Crystal record: BaCoPtSn2 (P4/nmm)

The starting structure is that of EuPt2Ge2 (P21/m), with the Pt on one of its sites replaced by Co, Ge replaced by Sn, and Eu replaced by Ba.

Method
VASP relaxed the atoms and the lattice in PBE, with PBE PAW potentials (Co, Sn_d, Ba_sv_GW, Pt), a 520 eV cutoff, Gaussian smearing of 0.1 eV and 6×6×3 k-points along the computed cell's own vectors. The spins are collinear and spin–orbit coupling is left out, so no moment has an orbital part. An atom's moment is the part within a sphere round it, so the atoms' moments needn't add up to the cell's. In a test, such moments on V to Ni lay typically 0.2 to 0.4 μB from measured ordered moments. In a test, a search of spin orders like the one below ended with antiparallel spins for three in four known antiferromagnets, and with parallel ones for seven in eight ferromagnets.

Computing times, on virtual CPUs of a shared Intel Xeon server
Method | k-points | Work | Runs | Total CPU time
PBE (VASP) | 6×6×3 | 1 cell of 10 atoms, relaxed | 7 | 4.1 h
A total includes any relaxation, mostly from another method's geometry, and further runs for band edges, spin states, other properties or references, whose cells and meshes can differ.

The PBE formation energy is against the pure elements, each relaxed by the same method, and has no fitted corrections. In a test on known compounds, such values lay typically 0.05 eV per atom from measured enthalpies, and over 0.18 in one case of ten. It doesn't show whether the crystal is stable against other compounds.

Structure
The crystal is tetragonal, P4/nmm (No. 129, origin choice 1), with a = 4.690 Å, c = 10.744 Å. These and the sites are of the conventional cell, and the computed one has 10 atoms.

Element | Site | Position | Spin moment in PBE (μB)
Co | 2a | 0, 0, 0 | 0.77
Sn | 2c | 1/2, 0, 0.1061 | −0.04
Sn | 2b | 0, 0, 1/2 | 0.01
Ba | 2c | 0, 1/2, 0.2387 | −0.01
Pt | 2c | 1/2, 0, 0.3663 | 0.00

Results
Property | Method and value
Net spin moment of the 10-atom cell | PBE gives 1.35 μB
Formation energy | PBE gives −0.480 eV/atom
Volume | PBE gives 23.63 Å³ per atom

In PBE the state given has parallel spins, and no gap or one of under 0.1 eV. Its spins started with sizes of 2.5 μB on Co. The crystal was first relaxed from a start with parallel spins, and two other patterns of signs were then tried at that geometry. The first state is the one given. The nearest other had antiparallel spins that cancel, and lay 5 meV per atom of Co above it. So small a difference leaves the true order open. The relaxation kept the symmetry of the atoms and their starting spins. Any distortions of under 0.02 Å were then averaged out. The crystal started in the space group P21/m and ended in P4/nmm.